Crystal record: NiAg2Cu2Al5 (Cm)

The starting structure is that of AlCu (C2/m), with 2/5 of the Cu replaced by Ag and 1/5 of the Cu replaced by Ni in one ordered arrangement.

Method
Structure relaxed by PBEsol in a DFT program. Relaxed separately: the machine-learned potential MACE-MPA-0.

Computing times, on virtual CPUs of a shared Intel Xeon (Granite Rapids) server
Method | k-points | One run
PBEsol | 9×9×9 | 1.9 min on 6 CPUs
r2SCAN | 9×9×9 | 4.4 min on 2 CPUs
MACE-MPA-0 | n/a | under 1 s on 1 CPU
One run is the wall time to compute the 10-atom cell from scratch, at fixed geometry with those k-points, plus any analysis of its bands, orbitals and charges, which differs between methods.

The density of states is a broadened average over interpolated bands, and can be 20% or more from the value at the Fermi level itself. The properties listed below are for a state with no moment on Ni.

Structure
The crystal is monoclinic (Cm). Its primitive cell in fractional coordinates:
a, b, c = 4.089, 6.399, 6.598 Å; α, β, γ = 66.92°, 108.05°, 108.63°
Al 0.4955 0.5021 0.4889
Al 0.1552 0.4496 0.8608
Al 0.8419 0.5339 0.1499
Al 0.3803 0.9692 0.7913
Al 0.627 0.0532 0.2007
Ni 0.2598 0.2668 0.2527
Cu 0.9981 0.9925 0.0036
Cu 0.7396 0.7328 0.7464
Ag 0.1222 0.7969 0.4476
Ag 0.8805 0.2031 0.558

Properties
Method | Formation energy (eV/atom) | Volume per atom (Å³) | Bulk modulus (GPa) | Density of states at E_F (states/eV per atom)
PBEsol | −0.228 | 14.71 | n/a | 0.24
MACE-MPA-0 | −0.199 | 15.19 | 103 | n/a

It has no band gap in PBEsol. The force field EAM has no result, as it relaxes the parent to another structure.

Stability
At 0 K, MACE-MPA-0 finds no imaginary vibration in a supercell of 80 atoms.